Relaxed structures: HfSn3S7Se

Hydrostatic pressure was applied to HfSn3S7Se. The atoms and the lattice relaxed at each pressure.

HfSn3S7Se (P3m1), at 1.5 GPa, relaxed in PBE+D3(BJ) (VASP):
{"group": "P3m1", "cell": {"a": 3.648, "c": 22.63}, "sites": [["Hf", "1a", 0, 0, 0.002], ["S", "1b", "1/3", "2/3", 0.1838], ["S", "1b", "1/3", "2/3", 0.4312], ["S", "1b", "1/3", "2/3", 0.939], ["S", "1c", "2/3", "1/3", 0.065], ["S", "1c", "2/3", "1/3", 0.3142], ["S", "1c", "2/3", "1/3", 0.5619], ["S", "1c", "2/3", "1/3", 0.8204], ["Se", "1b", "1/3", "2/3", 0.6824], ["Sn", "1a", 0, 0, 0.2489], ["Sn", "1a", 0, 0, 0.4964], ["Sn", "1a", 0, 0, 0.7549]]}

HfSn3S7Se (P3m1), at 3 GPa, relaxed in PBE+D3(BJ) (VASP):
{"group": "P3m1", "cell": {"a": 3.629, "c": 22.162}, "sites": [["Hf", "1a", 0, 0, 0.002], ["S", "1b", "1/3", "2/3", 0.1827], ["S", "1b", "1/3", "2/3", 0.4297], ["S", "1b", "1/3", "2/3", 0.9376], ["S", "1c", "2/3", "1/3", 0.0665], ["S", "1c", "2/3", "1/3", 0.3159], ["S", "1c", "2/3", "1/3", 0.5632], ["S", "1c", "2/3", "1/3", 0.8215], ["Se", "1b", "1/3", "2/3", 0.6806], ["Sn", "1a", 0, 0, 0.2492], ["Sn", "1a", 0, 0, 0.4963], ["Sn", "1a", 0, 0, 0.7547]]}

HfSn3S7Se (P3m1), at 4.5 GPa, relaxed in PBE+D3(BJ) (VASP):
{"group": "P3m1", "cell": {"a": 3.611, "c": 21.824}, "sites": [["Hf", "1a", 0, 0, 0.0021], ["S", "1b", "1/3", "2/3", 0.1819], ["S", "1b", "1/3", "2/3", 0.4286], ["S", "1b", "1/3", "2/3", 0.9366], ["S", "1c", "2/3", "1/3", 0.0676], ["S", "1c", "2/3", "1/3", 0.3171], ["S", "1c", "2/3", "1/3", 0.564], ["S", "1c", "2/3", "1/3", 0.8225], ["Se", "1b", "1/3", "2/3", 0.6794], ["Sn", "1a", 0, 0, 0.2494], ["Sn", "1a", 0, 0, 0.4961], ["Sn", "1a", 0, 0, 0.7546]]}

HfSn3S7Se (P3m1), at 6 GPa, relaxed in PBE+D3(BJ) (VASP):
{"group": "P3m1", "cell": {"a": 3.594, "c": 21.554}, "sites": [["Hf", "1a", 0, 0, 0.0021], ["S", "1b", "1/3", "2/3", 0.1813], ["S", "1b", "1/3", "2/3", 0.4276], ["S", "1b", "1/3", "2/3", 0.9357], ["S", "1c", "2/3", "1/3", 0.0686], ["S", "1c", "2/3", "1/3", 0.3181], ["S", "1c", "2/3", "1/3", 0.5648], ["S", "1c", "2/3", "1/3", 0.8232], ["Se", "1b", "1/3", "2/3", 0.6784], ["Sn", "1a", 0, 0, 0.2496], ["Sn", "1a", 0, 0, 0.496], ["Sn", "1a", 0, 0, 0.7546]]}
